Relaxed structures: HfRu2Sb

In HfRu2Sb, every Hf atom was replaced by Ti, Zr or Ta. Each began in the structure of HfRu2Sb, and the atoms and the lattice relaxed within its symmetry.

HfRu2Sb (P4/mmm), relaxed in PBEsol (our DFT code):
{"group": "P4/mmm", "cell": {"a": 4.352, "c": 3.456}, "sites": [["Hf", "1a", 0, 0, 0], ["Ru", "2e", 0, 0.5, 0.5], ["Sb", "1c", 0.5, 0.5, 0]]}

HfRu2Sb (P4/mmm), relaxed in MS2 (VASP):
{"group": "P4/mmm", "cell": {"a": 4.339, "c": 3.463}, "sites": [["Hf", "1a", 0, 0, 0], ["Ru", "2e", 0, 0.5, 0.5], ["Sb", "1c", 0.5, 0.5, 0]]}

TiRu2Sb (P4/mmm), relaxed in PBEsol (our DFT code):
{"group": "P4/mmm", "cell": {"a": 4.25, "c": 3.376}, "sites": [["Ru", "2e", 0, 0.5, 0.5], ["Sb", "1c", 0.5, 0.5, 0], ["Ti", "1a", 0, 0, 0]]}

TiRu2Sb (P4/mmm), relaxed in MS2 (VASP):
{"group": "P4/mmm", "cell": {"a": 4.248, "c": 3.386}, "sites": [["Ru", "2e", 0, 0.5, 0.5], ["Sb", "1c", 0.5, 0.5, 0], ["Ti", "1a", 0, 0, 0]]}

ZrRu2Sb (P4/mmm), relaxed in PBEsol (our DFT code):
{"group": "P4/mmm", "cell": {"a": 4.351, "c": 3.491}, "sites": [["Ru", "2e", 0, 0.5, 0.5], ["Sb", "1c", 0.5, 0.5, 0], ["Zr", "1a", 0, 0, 0]]}

ZrRu2Sb (P4/mmm), relaxed in MS2 (VASP):
{"group": "P4/mmm", "cell": {"a": 4.349, "c": 3.509}, "sites": [["Ru", "2e", 0, 0.5, 0.5], ["Sb", "1c", 0.5, 0.5, 0], ["Zr", "1a", 0, 0, 0]]}

TaRu2Sb (P4/mmm), unstable to distortion according to a learned potential, relaxed in PBEsol (our DFT code):
{"group": "P4/mmm", "cell": {"a": 4.229, "c": 3.564}, "sites": [["Ru", "2e", 0, 0.5, 0.5], ["Sb", "1c", 0.5, 0.5, 0], ["Ta", "1a", 0, 0, 0]]}

TaRu2Sb (P4/mmm), unstable to distortion according to a learned potential, relaxed in MS2 (VASP):
{"group": "P4/mmm", "cell": {"a": 4.219, "c": 3.575}, "sites": [["Ru", "2e", 0, 0.5, 0.5], ["Sb", "1c", 0.5, 0.5, 0], ["Ta", "1a", 0, 0, 0]]}

TaRu2Sb (P4/mmm), held on the lattice of HfRu2Sb, relaxed in r2SCAN (our DFT code):
{"group": "P4/mmm", "cell": {"a": 4.371, "c": 3.478}, "sites": [["Ru", "2e", 0, 0.5, 0.5], ["Sb", "1c", 0.5, 0.5, 0], ["Ta", "1a", 0, 0, 0]]}

TaRu2Sb (P4/mmm), held on the lattice of HfRu2Sb, relaxed in PBEsol (our DFT code):
{"group": "P4/mmm", "cell": {"a": 4.352, "c": 3.457}, "sites": [["Ru", "2e", 0, 0.5, 0.5], ["Sb", "1c", 0.5, 0.5, 0], ["Ta", "1a", 0, 0, 0]]}

TaRu2Sb (P4/mmm), held on the lattice of HfRu2Sb, relaxed in MS2 (VASP):
{"group": "P4/mmm", "cell": {"a": 4.339, "c": 3.463}, "sites": [["Ru", "2e", 0, 0.5, 0.5], ["Sb", "1c", 0.5, 0.5, 0], ["Ta", "1a", 0, 0, 0]]}
